Relaxed structures: VCo2Si3

Superlattices of VCo2Si3 and VIr2Si3 were built with (0001) interfaces. Each has n planes of Co and then n of Ir, and n was varied. Indices refer to the conventional cell of the ordered crystal (R3m). Each stands free: its atoms and lattice relaxed, so the two kinds of layer share one in-plane lattice. The two pure crystals are given unstrained, in the same structure.

VCoIrSi3 (R3m), 1 + 1 superlattice, relaxed in PBEsol (VASP):
{"group": "R3m", "cell": {"a": 3.901, "c": 19.248}, "sites": [["Co", "3a", 0, 0, 0.5002], ["Ir", "3a", 0, 0, 0.9998], ["Si", "3a", 0, 0, 0.1281], ["Si", "3a", 0, 0, 0.38], ["Si", "3a", 0, 0, 0.8707], ["V", "3a", 0, 0, 0.6212]]}

VCoIrSi3 (R3m), 2 + 2 superlattice, relaxed in r2SCAN (VASP):
{"group": "R3m", "cell": {"a": 3.865, "c": 39.397}, "sites": [["Co", "3a", 0, 0, 0.2515], ["Co", "3a", 0, 0, 0.9977], ["Ir", "3a", 0, 0, 0.5027], ["Ir", "3a", 0, 0, 0.7483], ["Si", "3a", 0, 0, 0.056], ["Si", "3a", 0, 0, 0.311], ["Si", "3a", 0, 0, 0.4408], ["Si", "3a", 0, 0, 0.5667], ["Si", "3a", 0, 0, 0.8116], ["Si", "3a", 0, 0, 0.9385], ["V", "3a", 0, 0, 0.1925], ["V", "3a", 0, 0, 0.6829]]}

VCoIrSi3 (R3m), 2 + 2 superlattice, relaxed in PBEsol (VASP):
{"group": "R3m", "cell": {"a": 3.857, "c": 39.279}, "sites": [["Co", "3a", 0, 0, 0.2515], ["Co", "3a", 0, 0, 0.9976], ["Ir", "3a", 0, 0, 0.5027], ["Ir", "3a", 0, 0, 0.7483], ["Si", "3a", 0, 0, 0.0559], ["Si", "3a", 0, 0, 0.3113], ["Si", "3a", 0, 0, 0.4406], ["Si", "3a", 0, 0, 0.5665], ["Si", "3a", 0, 0, 0.8119], ["Si", "3a", 0, 0, 0.9384], ["V", "3a", 0, 0, 0.1924], ["V", "3a", 0, 0, 0.6829]]}

VIr2Si3 (R3m), relaxed in PBEsol (VASP):
{"group": "R3m", "cell": {"a": 3.978, "c": 20.098}, "sites": [["Ir", "3a", 0, 0, 0.4998], ["Ir", "3a", 0, 0, 0.9999], ["Si", "3a", 0, 0, 0.1213], ["Si", "3a", 0, 0, 0.3758], ["Si", "3a", 0, 0, 0.8774], ["V", "3a", 0, 0, 0.6258]]}
